Triclinic AlInGa4P3As3 from first principles

This crystal was derived from Ga2PAs (R3m; itself made from GaAs by substitution) by replacing 33.3% of the Ga by In in an ordered pattern, then replacing 50% of the In by Al in an ordered pattern.

The geometry is from PBEsol (our DFT code, 420 eV cutoff). Single-point runs followed with the hybrid HSE06@PBE (GPAW). Values from the machine-learned potential PET-OMat-S follow a separate relaxation.

Computing times, on virtual CPUs of a shared Intel Xeon (Granite Rapids) server
Method | k-points | One run
PBEsol (our DFT code) | 4×4×4 | 3.6 min on 1 CPU
r2SCAN (our DFT code) | 4×4×4 | 85 s on 2 CPUs
HSE06@PBE (GPAW) | 2×2×2 | not given
PET-OMat-S | n/a | under 1 s on 1 CPU
One run is the wall time to compute the 12-atom cell from scratch, at fixed geometry with those k-points, plus any analysis of its bands, orbitals and charges, which differs between methods.

The formation energy's elemental references include orthorhombic P.

Method | Band gap (eV) | Formation energy (eV/atom) | Volume per atom (Å³) | Bulk modulus (GPa)
PBEsol | 0.87 | −0.336 | 22.22 | 74
HSE06@PBE | 1.72 | n/a | n/a | n/a
PET-OMat-S | n/a | −0.357 | 23.15 | 64

In PBEsol the gap is direct in this ordered cell; the valence edge is mainly As p; the conduction edge is mainly Ga s and P s.

At 0 K, PBEsol finds no imaginary vibration at the zone centre. Its PBEsol energy of mixing from In2Ga4P3As3 and Al2Ga4P3As3 in the P1 structure is +8 meV/atom.

data_AlInGa4P3As3
_symmetry_space_group_name_H-M 'P1'
_symmetry_Int_Tables_number 1
_cell_length_a 6.882
_cell_length_b 6.884
_cell_length_c 6.887
_cell_angle_alpha 80.47
_cell_angle_beta 70.64
_cell_angle_gamma 60.02
loop_
_atom_site_label
_atom_site_fract_x
_atom_site_fract_y
_atom_site_fract_z
P1 0.3746 0.0025 0.8735
P2 0.0427 0.6643 0.8736
P3 0.7033 0.3344 0.8944
Al1 0.0052 0.9957 0.9918
Ga1 0.6666 0.6723 0.9929
Ga2 0.3367 0.3337 0.9926
In1 0.8303 0.3327 0.5068
Ga3 0.4967 0.0013 0.5084
Ga4 0.1641 0.6646 0.5085
As1 0.8784 0.9802 0.3688
As2 0.5255 0.6853 0.37
As3 0.2259 0.3328 0.3685